Relaxed structures: ZnPbSSe

In ZnPbSSe, every Zn atom was replaced by Be, Sn or Hg. Each began in the structure of ZnPbSSe, and the atoms and the lattice relaxed within its symmetry.

SnPbSSe (P3m1), unstable to distortion according to a learned potential, relaxed in rev-vdW-DF2 (VASP):
{"group": "P3m1", "cell": {"a": 5.034, "c": 6.127}, "sites": [["Pb", "1c", "2/3", "1/3", 0.9447], ["S", "1a", 0, 0, 0.9067], ["Se", "1c", "2/3", "1/3", 0.4336], ["Sn", "1a", 0, 0, 0.4668]]}

SnPbSSe (P3m1), held on the lattice of ZnPbSSe, relaxed in rev-vdW-DF2 (VASP):
{"group": "P3m1", "cell": {"a": 4.074, "c": 7.892}, "sites": [["Pb", "1c", "2/3", "1/3", 0.011], ["S", "1a", 0, 0, 0.853], ["Se", "1c", "2/3", "1/3", 0.3597], ["Sn", "1a", 0, 0, 0.528]]}
